Tetragonal ZnGa2Se2S2 from first principles

This crystal was built from ZnGa2Se4 (P-42m) by making a 2 + 2 superlattice of Se and S (001) planes.

Method
HSE06: hybrid DFT (VASP), gave the structure
r2SCAN: meta-GGA DFT (VASP), relaxed for itself
PET-OMAD-S: machine-learned potential, relaxed for itself

Computing times, on virtual CPUs of a shared Intel Xeon server
Method | k-points | One run
HSE06 (VASP) | 4×4×2 | 13 min on 16 CPUs
r2SCAN (VASP) | 5×5×2 | 3.4 min on 4 CPUs
HLE17 (VASP) | 5×5×2 | 6.2 min on 2 CPUs
CAM-B3LYP (VASP) | 3×3×1 | 3.8 min on 2 CPUs
PET-OMAD-S | n/a | under 1 s on 1 CPU
One run is the wall time to compute the 14-atom cell from scratch, at fixed geometry with those k-points, plus any analysis of its bands, orbitals and charges, which differs between methods. Semilocal runs correct the energies, forces and stresses of HSE06 (VASP) for a coarse k-mesh, and a single run's time leaves them out.

The formation energy's elemental references include the S8 molecule. The HSE06 k-mesh is coarse, which can put its gap about 0.05 eV off.

Structure
The crystal is tetragonal (P-42m). Its primitive cell in POSCAR format:
ZnGa2Se2S2
1.0
5.3374 0 0
0 5.3374 0
0 0 11.0726
Zn Ga S Se
2 4 4 4
Direct
0 0 0.0094
0 0 0.4906
0.5 0 0.25
0.5 0 0.75
0 0.5 0.25
0 0.5 0.75
0.7412 0.7412 0.1294
0.7412 0.2588 0.3706
0.2588 0.2588 0.1294
0.2588 0.7412 0.3706
0.7309 0.7309 0.6151
0.7309 0.2691 0.8849
0.2691 0.2691 0.6151
0.2691 0.7309 0.8849

Stability
At 0 K, PET-OMAD-S finds no imaginary vibration in a supercell of 56 atoms.

Properties
Property | Method and value
Band gap (eV) | HSE06 gives 2.41, r2SCAN gives 1.86
Formation energy (eV/atom) | HSE06 gives −0.794, r2SCAN gives −0.815, PET-OMAD-S gives −0.674
Volume per atom (Å³) | HSE06 gives 22.53, r2SCAN gives 22.30, PET-OMAD-S gives 21.78
Bulk modulus (GPa) | PET-OMAD-S gives 50
Harmonic-mean electron mass (m_e) | HSE06 gives 0.194, r2SCAN gives 0.197

In HSE06 the gap is indirect. CAM-B3LYP typically makes a semiconductor's gap 2.5 eV too wide. The hybrid CAM-B3LYP in the program VASP disagrees on the band gap, giving 5.10 eV. LDA in the program GPAW disagrees on the band gap, giving 1.18 eV.